Relaxed structures: Rb2MgZnF6

Biaxial strain was applied to Rb2MgZnF6 in the (001) plane. Positive strain is tensile. The atoms and the rest of the lattice relaxed, so that the only stress is the imposed one.

Rb2MgZnF6 (P4/mmm), -0.75% biaxial strain in the (001) plane, relaxed in PBEsol (Quantum ESPRESSO):
{"group": "P4/mmm", "cell": {"a": 4.051, "c": 8.213}, "sites": [["F", "2e", 0, 0.5, 0.5], ["F", "2f", 0, 0.5, 0], ["F", "2h", 0.5, 0.5, 0.2468], ["Mg", "1c", 0.5, 0.5, 0], ["Rb", "2g", 0, 0, 0.2503], ["Zn", "1d", 0.5, 0.5, 0.5]]}

Rb2MgZnF6 (P4/mmm), +0.75% biaxial strain in the (001) plane, relaxed in PBEsol (Quantum ESPRESSO):
{"group": "P4/mmm", "cell": {"a": 4.113, "c": 8.118}, "sites": [["F", "2e", 0, 0.5, 0.5], ["F", "2f", 0, 0.5, 0], ["F", "2h", 0.5, 0.5, 0.2475], ["Mg", "1c", 0.5, 0.5, 0], ["Rb", "2g", 0, 0, 0.2508], ["Zn", "1d", 0.5, 0.5, 0.5]]}

Rb2MgZnF6 (P4/mmm), +1.5% biaxial strain in the (001) plane, relaxed in PBEsol (Quantum ESPRESSO):
{"group": "P4/mmm", "cell": {"a": 4.143, "c": 8.073}, "sites": [["F", "2e", 0, 0.5, 0.5], ["F", "2f", 0, 0.5, 0], ["F", "2h", 0.5, 0.5, 0.2477], ["Mg", "1c", 0.5, 0.5, 0], ["Rb", "2g", 0, 0, 0.2511], ["Zn", "1d", 0.5, 0.5, 0.5]]}

Rb2MgZnF6 (P4/mmm), +1.5% biaxial strain in the (001) plane, other dimensions held, relaxed in PBEsol (Quantum ESPRESSO):
{"group": "P4/mmm", "cell": {"a": 4.143, "c": 8.165}, "sites": [["F", "2e", 0, 0.5, 0.5], ["F", "2f", 0, 0.5, 0], ["F", "2h", 0.5, 0.5, 0.2477], ["Mg", "1c", 0.5, 0.5, 0], ["Rb", "2g", 0, 0, 0.251], ["Zn", "1d", 0.5, 0.5, 0.5]]}
